Computed properties of KYHf2O6 (Amm2)

This crystal was modelled from KYHf2S6 (Cm; itself made from BaTiO3 by substitution) by replacing S by O.

PBEsol: plane-wave DFT (VASP), gave the structure
MACE-MPA-0: machine-learned potential, relaxed for itself

Computing times, on virtual CPUs of a shared server
Method | k-points | One run
PBEsol (VASP) | 6×6×3 | 2.3 min on 1 CPU
MACE-MPA-0 | n/a | under 1 s on 1 CPU
One run is the wall time to compute the 10-atom cell from scratch, at fixed geometry with those k-points, plus any analysis of its bands, orbitals and charges, which differs between methods.

A machine-learned potential finds that this structure, once disturbed, distorts and gains at least 67 meV per atom.

The crystal is orthorhombic (Amm2). Its primitive cell in POSCAR format:
KYHf2O6
1.0
2.9166 -2.844 0.006
2.9166 2.844 0.006
-0.0167 0 8.174
O K Y Hf
6 1 1 2
Direct
0.0111 0.5395 0.2136
0.5395 0.0111 0.2136
0.5063 0.5063 0.4971
0.0111 0.5395 0.7807
0.5395 0.0111 0.7807
0.5357 0.5357 0.9971
0.9965 0.9965 0.4971
0.9178 0.9178 0.9971
0.5001 0.5001 0.2488
0.5001 0.5001 0.7455

Y has 5 O at 2.23 to 2.37 Å.

At 0 K, MACE-MPA-0 finds it unstable, with imaginary vibration at the zone centre (down to 51i cm⁻¹).

Property | PBEsol | MACE-MPA-0
Band gap (eV) | 3.99 | n/a
Formation energy (eV/atom) | −3.331 | −3.369
Volume per atom (Å³) | 13.56 | 14.04
Harmonic-mean hole mass (m_e) | 1.58 | n/a

In PBEsol the gap is indirect; the valence edge is mainly O p; the conduction edge is mainly Hf d and Y d.